Relaxed structures: NbWSi3C5

In NbWSi3C5, one Nb atom in 4 was replaced by V or Ta. All runs used one cell of 40 atoms, in which the atoms and the lattice relaxed.

V substituting for Nb in NbWSi3C5 (P3m1), 1 in 4, relaxed in PBEsol (VASP):
{"group": "P3m1", "cell": {"a": 6.248, "c": 13.444}, "sites": [["C", "1a", 0, 0, 0.1423], ["C", "1a", 0, 0, 0.7653], ["C", "1b", "1/3", "2/3", 0.5419], ["C", "1b", "1/3", "2/3", 0.9568], ["C", "1c", "2/3", "1/3", 0.3283], ["C", "3d", 0, 0.5, 0.7713], ["C", "3d", 0.1654, 0.3307, 0.3274], ["C", "3d", 0.3186, 0.1593, 0.5458], ["C", "3d", 0.3325, 0.1663, 0.956], ["C", "3d", 0.5001, 0.0003, 0.1424], ["Nb", "3d", 0.5008, 0.0016, 0.6127], ["Si", "1a", 0, 0, 0.0004], ["Si", "1b", "1/3", "2/3", 0.8139], ["Si", "1c", "2/3", "1/3", 0.1869], ["Si", "3d", 0.1666, 0.3333, 0.1865], ["Si", "3d", 0.3305, 0.1652, 0.8126], ["Si", "3d", 0.5002, 0.0004, 0], ["V", "1a", 0, 0, 0.6092], ["W", "1b", "1/3", "2/3", 0.396], ["W", "3d", 0.3331, 0.1666, 0.3983]]}

Ta substituting for Nb in NbWSi3C5 (P3m1), 1 in 4, relaxed in PBEsol (VASP):
{"group": "P3m1", "cell": {"a": 6.267, "c": 13.513}, "sites": [["C", "1a", 0, 0, 0.1425], ["C", "1a", 0, 0, 0.7711], ["C", "1b", "1/3", "2/3", 0.5392], ["C", "1b", "1/3", "2/3", 0.9574], ["C", "1c", "2/3", "1/3", 0.3264], ["C", "3d", 0.0001, 0.5, 0.1424], ["C", "3d", 0.1655, 0.331, 0.3269], ["C", "3d", 0.3331, 0.1665, 0.9574], ["C", "3d", 0.3351, 0.1675, 0.5419], ["C", "3d", 0.5, 0, 0.7725], ["Nb", "3d", 0.0025, 0.5012, 0.6129], ["Si", "1a", 0, 0, 0.001], ["Si", "1b", "1/3", "2/3", 0.8148], ["Si", "1c", "2/3", "1/3", 0.1861], ["Si", "3d", 0.0001, 0.5001, 0.0008], ["Si", "3d", 0.1666, 0.3332, 0.1864], ["Si", "3d", 0.3335, 0.1668, 0.8148], ["Ta", "1a", 0, 0, 0.612], ["W", "1b", "1/3", "2/3", 0.394], ["W", "3d", 0.335, 0.1675, 0.3958]]}
